Relaxed structures: LiDyS2

In LiDyS2, every Li atom was replaced by Na, K, Cu or Ag. Each began in the structure of LiDyS2, and the atoms and the lattice relaxed within its symmetry.

NaDyS2 (R-3m), spin-polarized, relaxed in PBE (VASP):
{"group": "R-3m", "cell": {"a": 3.989, "c": 20.03}, "sites": [["Dy", "3a", 0, 0, 0], ["Na", "3b", 0, 0, 0.5], ["S", "6c", 0, 0, 0.2578]]}

KDyS2 (R-3m), spin-polarized, relaxed in PBE (VASP):
{"group": "R-3m", "cell": {"a": 4.063, "c": 22.099}, "sites": [["Dy", "3a", 0, 0, 0], ["K", "3b", 0, 0, 0.5], ["S", "6c", 0, 0, 0.2663]]}

AgDyS2 (R-3m), spin-polarized, unstable to distortion according to a learned potential, relaxed in PBE (VASP):
{"group": "R-3m", "cell": {"a": 4.032, "c": 18.26}, "sites": [["Ag", "3b", 0, 0, 0.5], ["Dy", "3a", 0, 0, 0], ["S", "6c", 0, 0, 0.252]]}
